Relaxed structures: Ti5ZnAl4

One point defect at a time was put into Ti5ZnAl4: Ti vacancy (site 1 of 3); Zn vacancy. The perfect cell has 40 atoms. Its lattice was held, and the atoms relaxed.

Ti5ZnAl4 (P4/mmm), relaxed in PBEsol (VASP):
{"group": "P4/mmm", "cell": {"a": 2.787, "c": 20.04}, "sites": [["Al", "2h", 0.5, 0.5, 0.1012], ["Al", "2h", 0.5, 0.5, 0.3033], ["Ti", "1a", 0, 0, 0], ["Ti", "2g", 0, 0, 0.2023], ["Ti", "2g", 0, 0, 0.403], ["Zn", "1d", 0.5, 0.5, 0.5]]}

A neutral Ti vacancy (site 1 of 3) in Ti5ZnAl4 (P4/mmm), 40-atom cell, relaxed in r2SCAN (VASP):
{"group": "I4/mmm", "cell": {"a": 5.617, "c": 40.257}, "sites": [["Al", "16m", 0.2487, 0.2487, 0.0494], ["Al", "16m", 0.2497, 0.2497, 0.1509], ["Ti", "2b", 0, 0, 0.5], ["Ti", "4c", 0, 0.5, 0], ["Ti", "4e", 0, 0, 0.101], ["Ti", "4e", 0, 0, 0.2006], ["Ti", "4e", 0, 0, 0.2993], ["Ti", "4e", 0, 0, 0.3989], ["Ti", "8g", 0, 0.5, 0.0987], ["Ti", "8g", 0, 0.5, 0.2014], ["Zn", "8f", 0.25, 0.25, 0.25]]}

A neutral Ti vacancy (site 1 of 3) in Ti5ZnAl4 (P4/mmm), 40-atom cell, relaxed in PBEsol (VASP):
{"group": "I4/mmm", "cell": {"a": 5.574, "c": 40.079}, "sites": [["Al", "16m", 0.2484, 0.2484, 0.0493], ["Al", "16m", 0.2497, 0.2497, 0.151], ["Ti", "2b", 0, 0, 0.5], ["Ti", "4c", 0, 0.5, 0], ["Ti", "4e", 0, 0, 0.101], ["Ti", "4e", 0, 0, 0.2008], ["Ti", "4e", 0, 0, 0.2992], ["Ti", "4e", 0, 0, 0.3989], ["Ti", "8g", 0, 0.5, 0.0986], ["Ti", "8g", 0, 0.5, 0.2016], ["Zn", "8f", 0.25, 0.25, 0.25]]}

A neutral Zn vacancy in Ti5ZnAl4 (P4/mmm), 40-atom cell, relaxed in r2SCAN (VASP):
{"group": "I4/mmm", "cell": {"a": 5.617, "c": 40.257}, "sites": [["Al", "4e", 0, 0, 0.0975], ["Al", "4e", 0, 0, 0.199], ["Al", "4e", 0, 0, 0.3009], ["Al", "4e", 0, 0, 0.4029], ["Al", "8g", 0, 0.5, 0.0974], ["Al", "8g", 0, 0.5, 0.199], ["Ti", "8f", 0.25, 0.25, 0.25], ["Ti", "16m", 0.2491, 0.2491, 0.0478], ["Ti", "16m", 0.2495, 0.2495, 0.352], ["Zn", "2a", 0, 0, 0], ["Zn", "4c", 0, 0.5, 0]]}

A neutral Zn vacancy in Ti5ZnAl4 (P4/mmm), 40-atom cell, relaxed in PBEsol (VASP):
{"group": "I4/mmm", "cell": {"a": 5.574, "c": 40.079}, "sites": [["Al", "4e", 0, 0, 0.097], ["Al", "4e", 0, 0, 0.1989], ["Al", "4e", 0, 0, 0.301], ["Al", "4e", 0, 0, 0.4031], ["Al", "8g", 0, 0.5, 0.0971], ["Al", "8g", 0, 0.5, 0.1989], ["Ti", "8f", 0.25, 0.25, 0.25], ["Ti", "16m", 0.2496, 0.2496, 0.3521], ["Ti", "16m", 0.2499, 0.2499, 0.4527], ["Zn", "2a", 0, 0, 0], ["Zn", "4c", 0, 0.5, 0]]}
